Relaxed structures: Sc3Pd2Cu

In Sc3Pd2Cu, one Sc atom in 18 (next to 1 Cu and 7 Pd) was replaced by Zr or Hf. All runs used one cell of 36 atoms, in which the atoms and the lattice relaxed.

Zr substituting for Sc (next to 1 Cu and 7 Pd) in Sc3Pd2Cu (P-3m1), 1 in 18, relaxed in r2SCAN:
{"group": "P31m", "cell": {"a": 8.032, "c": 11.387}, "sites": [["Cu", "1a", 0, 0, 0.8315], ["Cu", "2b", "1/3", "2/3", 0.8367], ["Cu", "3c", 0, 0.6664, 0.1634], ["Pd", "1a", 0, 0, 0.3353], ["Pd", "2b", "1/3", "2/3", 0.3334], ["Pd", "3c", 0, 0.3304, 0.5008], ["Pd", "3c", 0, 0.3344, 0.0006], ["Pd", "3c", 0, 0.6713, 0.6661], ["Sc", "1a", 0, 0, 0.0829], ["Sc", "2b", "1/3", "2/3", 0.0833], ["Sc", "2b", "1/3", "2/3", 0.5855], ["Sc", "3c", 0, 0.3327, 0.2475], ["Sc", "3c", 0, 0.3365, 0.7533], ["Sc", "3c", 0, 0.6641, 0.4135], ["Sc", "3c", 0, 0.6683, 0.917], ["Zr", "1a", 0, 0, 0.5852]]}

Zr substituting for Sc (next to 1 Cu and 7 Pd) in Sc3Pd2Cu (P-3m1), 1 in 18, relaxed in PBEsol:
{"group": "P31m", "cell": {"a": 7.965, "c": 11.292}, "sites": [["Cu", "1a", 0, 0, 0.8325], ["Cu", "2b", "1/3", "2/3", 0.8369], ["Cu", "3c", 0, 0.3335, 0.1632], ["Pd", "1a", 0, 0, 0.3358], ["Pd", "2b", "1/3", "2/3", 0.3339], ["Pd", "3c", 0, 0.3294, 0.6658], ["Pd", "3c", 0, 0.6657, 0.0005], ["Pd", "3c", 0, 0.669, 0.5006], ["Sc", "1a", 0, 0, 0.0831], ["Sc", "2b", "1/3", "2/3", 0.0834], ["Sc", "2b", "1/3", "2/3", 0.5854], ["Sc", "3c", 0, 0.3319, 0.9169], ["Sc", "3c", 0, 0.3358, 0.4135], ["Sc", "3c", 0, 0.6634, 0.7532], ["Sc", "3c", 0, 0.6671, 0.2476], ["Zr", "1a", 0, 0, 0.5854]]}

Hf substituting for Sc (next to 1 Cu and 7 Pd) in Sc3Pd2Cu (P-3m1), 1 in 18, relaxed in r2SCAN:
{"group": "P31m", "cell": {"a": 8.027, "c": 11.381}, "sites": [["Cu", "1a", 0, 0, 0.1715], ["Cu", "2b", "1/3", "2/3", 0.1627], ["Cu", "3c", 0, 0.3328, 0.8367], ["Hf", "1a", 0, 0, 0.4156], ["Pd", "1a", 0, 0, 0.6634], ["Pd", "2b", "1/3", "2/3", 0.6658], ["Pd", "3c", 0, 0.3257, 0.3347], ["Pd", "3c", 0, 0.6656, 0.9993], ["Pd", "3c", 0, 0.6719, 0.4985], ["Sc", "1a", 0, 0, 0.9176], ["Sc", "2b", "1/3", "2/3", 0.4142], ["Sc", "2b", "1/3", "2/3", 0.9164], ["Sc", "3c", 0, 0.3319, 0.0831], ["Sc", "3c", 0, 0.3357, 0.5863], ["Sc", "3c", 0, 0.6637, 0.247], ["Sc", "3c", 0, 0.6672, 0.7523]]}

Hf substituting for Sc (next to 1 Cu and 7 Pd) in Sc3Pd2Cu (P-3m1), 1 in 18, relaxed in PBEsol:
{"group": "P31m", "cell": {"a": 7.962, "c": 11.287}, "sites": [["Cu", "1a", 0, 0, 0.1705], ["Cu", "2b", "1/3", "2/3", 0.1625], ["Cu", "3c", 0, 0.6672, 0.8369], ["Hf", "1a", 0, 0, 0.4156], ["Pd", "1a", 0, 0, 0.6634], ["Pd", "2b", "1/3", "2/3", 0.6653], ["Pd", "3c", 0, 0.3289, 0.4987], ["Pd", "3c", 0, 0.3343, 0.9994], ["Pd", "3c", 0, 0.6735, 0.3351], ["Sc", "1a", 0, 0, 0.9175], ["Sc", "2b", "1/3", "2/3", 0.4142], ["Sc", "2b", "1/3", "2/3", 0.9162], ["Sc", "3c", 0, 0.333, 0.7523], ["Sc", "3c", 0, 0.3364, 0.247], ["Sc", "3c", 0, 0.6643, 0.5864], ["Sc", "3c", 0, 0.6681, 0.0831]]}
